Relaxed structures: Pb2HfTiO6

Biaxial strain was applied to Pb2HfTiO6 in the (001) plane. Positive strain is tensile. Indices refer to the conventional cell of the ordered crystal (Pmm2). On the tetragonal axes of the simpler crystal in which Ti and Hf aren't told apart, (001) is of the type {001}. The atoms and the rest of the lattice relaxed, so that the only stress is the imposed one.

Pb2HfTiO6 (Pmm2), +0.8% biaxial strain in the (001) plane, relaxed in PBEsol (Quantum ESPRESSO):
{"group": "Pmm2", "cell": {"a": 4.051, "b": 8.0, "c": 4.157}, "sites": [["Hf", "1c", 0.5, 0, 0.5538], ["O", "1a", 0, 0, 0.4921], ["O", "1b", 0, 0.5, 0.4975], ["O", "1c", 0.5, 0, 0.0311], ["O", "1d", 0.5, 0.5, 0.0002], ["O", "2h", 0.5, 0.2608, 0.4926], ["Pb", "2g", 0, 0.2591, 0.1226], ["Ti", "1d", 0.5, 0.5, 0.5752]]}

Pb2HfTiO6 (Pmm2), +1.6% biaxial strain in the (001) plane, relaxed in PBEsol (Quantum ESPRESSO):
{"group": "Pmm2", "cell": {"a": 4.083, "b": 8.063, "c": 4.127}, "sites": [["Hf", "1c", 0.5, 0, 0.5497], ["O", "1a", 0, 0, 0.4946], ["O", "1b", 0, 0.5, 0.4972], ["O", "1c", 0.5, 0, 0.0306], ["O", "1d", 0.5, 0.5, 0.0008], ["O", "2h", 0.5, 0.261, 0.4934], ["Pb", "2g", 0, 0.2594, 0.1239], ["Ti", "1d", 0.5, 0.5, 0.5729]]}

Pb2HfTiO6 (Pmm2), +2.4% biaxial strain in the (001) plane, relaxed in PBEsol (Quantum ESPRESSO):
{"group": "Pmm2", "cell": {"a": 4.115, "b": 8.127, "c": 4.1}, "sites": [["Hf", "1c", 0.5, 0, 0.5461], ["O", "1a", 0, 0, 0.4967], ["O", "1b", 0, 0.5, 0.4965], ["O", "1c", 0.5, 0, 0.0301], ["O", "1d", 0.5, 0.5, 0.0009], ["O", "2h", 0.5, 0.261, 0.4939], ["Pb", "2g", 0, 0.2595, 0.1258], ["Ti", "1d", 0.5, 0.5, 0.5706]]}

Pb2HfTiO6 (Pmm2), +2.4% biaxial strain in the (001) plane, other dimensions held, relaxed in PBEsol (Quantum ESPRESSO):
{"group": "Pmm2", "cell": {"a": 4.115, "b": 8.127, "c": 4.196}, "sites": [["Hf", "1c", 0.5, 0, 0.552], ["O", "1a", 0, 0, 0.4935], ["O", "1b", 0, 0.5, 0.4926], ["O", "1c", 0.5, 0, 0.0272], ["O", "1d", 0.5, 0.5, 0.9914], ["O", "2h", 0.5, 0.2607, 0.4907], ["Pb", "2g", 0, 0.2588, 0.1341], ["Ti", "1d", 0.5, 0.5, 0.574]]}
